Relaxed structures: Ge5SiN8

The amount of In in Ge5SiN8 was varied, by putting it in place of one Ge atom (site 3 of 5) in cells of 28 and 14 atoms. In each cell the atoms and the lattice relaxed.

In substituting for Ge (site 3 of 5) in Ge5SiN8 (Pm), 10% In, spin-polarized, relaxed in r2SCAN (VASP):
28
Lattice="0 -6.167 0 8.1271 0 0.0629 -4.0091 -3.0835 6.9173" pbc="T T T"
N 2.632 -4.625 0.252
N 2.733 -1.542 0.359
Ge 2.675 -6.169 1.272
Ge 2.675 -3.082 1.272
Ge 5.772 -6.162 1.697
Ge 5.772 -3.088 1.697
N 6.681 -1.542 2.111
N 6.673 -4.625 2.211
N 1.108 -6.181 2.26
N 1.108 -3.07 2.26
N 4.091 -6.133 2.437
N 4.091 -3.117 2.437
Ge 0.301 -4.625 2.736
Ge 0.242 -1.542 2.797
Si 3.833 -6.2 4.15
Si 3.833 -3.05 4.15
N 2.926 -7.709 4.527
N -0.044 -7.709 4.637
N 0.228 -4.625 4.578
N 3.114 -4.625 4.623
N -2.777 -6.31 4.827
N -2.777 -2.941 4.827
In -1.753 -4.625 5.266
Ge -1.804 -7.709 5.351
Ge 1.492 -7.709 5.717
Ge 1.663 -4.625 5.762
N 1.582 -6.18 6.755
N 1.582 -3.071 6.755

In substituting for Ge (site 3 of 5) in Ge5SiN8 (Pm), 10% In, spin-polarized, relaxed in PBEsol (GPAW):
28
Lattice="0 -6.189 0 8.1558 0 0.0586 -4.0272 -3.0945 6.946" pbc="T T T"
N 2.681 -4.642 0.23
N 2.801 -1.547 0.311
Ge 2.694 -6.193 1.252
Ge 2.694 -3.09 1.252
Ge 5.804 -6.18 1.715
Ge 5.804 -3.103 1.715
N 6.704 -1.547 2.15
N 1.12 -6.205 2.234
N 1.12 -3.078 2.234
N 6.701 -4.642 2.252
N 4.104 -6.151 2.449
N 4.104 -3.133 2.449
Ge 0.325 -4.642 2.772
Ge 0.265 -1.547 2.811
Si 3.819 -6.218 4.172
Si 3.819 -3.065 4.172
N 2.909 -7.736 4.538
N 0.212 -4.642 4.596
N 3.095 -4.642 4.638
N -0.049 -7.736 4.651
N -2.811 -6.319 4.869
N -2.811 -2.964 4.869
In -1.746 -4.642 5.243
Ge -1.812 -7.736 5.356
Ge 1.472 -7.736 5.756
Ge 1.617 -4.642 5.782
N 1.584 -6.202 6.798
N 1.584 -3.082 6.798

In substituting for Ge (site 3 of 5) in Ge5SiN8 (Pm), 20% In, spin-polarized, relaxed in r2SCAN (VASP):
14
Lattice="0 -3.0836 0 -8.3044 0 -0.1301 4.0375 0 -6.9469" pbc="T T T"
N -1.388 -1.542 -6.664
Ge -1.469 0 -5.725
Ge 1.68 0 -5.33
N 2.595 -1.542 -4.829
N -3.105 0 -4.841
N -0.02 0 -4.575
Ge -3.94 -1.542 -4.309
Si -0.389 0 -2.884
N -4.084 -1.542 -2.466
N -1.229 -1.542 -2.511
N 1.033 0 -2.018
In -6.034 -1.542 -1.711
Ge -2.642 -1.542 -1.292
N -2.572 0 -0.254

In substituting for Ge (site 3 of 5) in Ge5SiN8 (Pm), 20% In, spin-polarized, relaxed in PBEsol (GPAW) (doubtful):
14
Lattice="0 -3.0967 0 -8.3075 0 -0.1467 4.025 0 -6.94" pbc="T T T"
N -1.355 -1.548 -6.719
Ge -1.44 0 -5.759
Ge 1.691 0 -5.319
N -3.075 0 -4.854
N 2.609 -1.548 -4.814
N -0.013 0 -4.568
Ge -3.92 -1.548 -4.312
Si -0.415 0 -2.874
N -4.127 -1.548 -2.473
N -1.27 -1.548 -2.529
N 0.983 0 -1.941
In -6.069 -1.548 -1.759
Ge -2.687 -1.548 -1.291
N -2.582 0 -0.25
